Relaxed structures: Sc5Pd4Al

Films of Sc5Pd4Al were cut with (110) or (101) faces. Each has the bulk's composition, and bare surfaces. Indices refer to the conventional cell of the ordered crystal (P4/mmm). On the cubic axes of the simpler crystal in which Al and Pd aren't told apart, (110) is of the type {110} and (101) is of the type {510}. The in-plane lattice was held at the bulk's, and all atoms relaxed.

The (101) surface of Sc5Pd4Al (P4/mmm), 9.7 Å film, relaxed in r2SCAN:
30
Lattice="16.9096 0 0 0 3.3146 0 0 0 22.029" pbc="T T F"
Sc 9.674 0 6.483
Pd 1.564 1.657 6.847
Sc 13.053 0 7.215
Pd 4.631 1.657 7.322
Al 7.455 1.657 7.305
Sc 16.487 0 7.82
Pd 11.103 1.657 8.187
Sc 2.7 0 8.589
Pd 14.42 1.657 8.884
Sc 5.763 0 9.066
Sc 9.099 0 9.504
Pd 0.651 1.657 9.84
Sc 12.364 0 10.281
Pd 4.053 1.657 10.671
Sc 15.612 0 11.015
Al 7.157 1.657 11.015
Pd 10.261 1.657 11.358
Sc 1.95 0 11.748
Pd 13.663 1.657 12.189
Sc 5.215 0 12.525
Sc 8.551 0 12.963
Pd 16.804 1.657 13.145
Sc 11.614 0 13.44
Pd 3.211 1.657 13.842
Sc 14.737 0 14.209
Al 6.859 1.657 14.724
Pd 9.683 1.657 14.707
Sc 1.261 0 14.814
Pd 12.75 1.657 15.182
Sc 4.64 0 15.546

The (101) surface of Sc5Pd4Al (P4/mmm), 9.7 Å film, relaxed in PBEsol:
30
Lattice="16.7742 0 0 0 3.2859 0 0 0 22.029" pbc="T T F"
Sc 9.606 0 6.518
Pd 1.551 1.643 6.908
Sc 12.947 0 7.24
Al 7.371 1.643 7.324
Pd 4.574 1.643 7.362
Sc 16.346 0 7.846
Pd 11.019 1.643 8.232
Sc 2.683 0 8.631
Pd 14.289 1.643 8.932
Sc 5.716 0 9.088
Sc 9.008 0 9.498
Pd 0.64 1.643 9.847
Sc 12.261 0 10.28
Pd 4.024 1.643 10.689
Sc 15.487 0 11.015
Al 7.1 1.643 11.015
Pd 10.176 1.643 11.34
Sc 1.939 0 11.749
Pd 13.56 1.643 12.182
Sc 5.191 0 12.531
Sc 8.483 0 12.941
Pd 16.685 1.643 13.097
Sc 11.516 0 13.398
Pd 3.181 1.643 13.797
Sc 14.627 0 14.183
Al 6.828 1.643 14.705
Pd 9.626 1.643 14.667
Sc 1.252 0 14.789
Pd 12.649 1.643 15.121
Sc 4.593 0 15.511
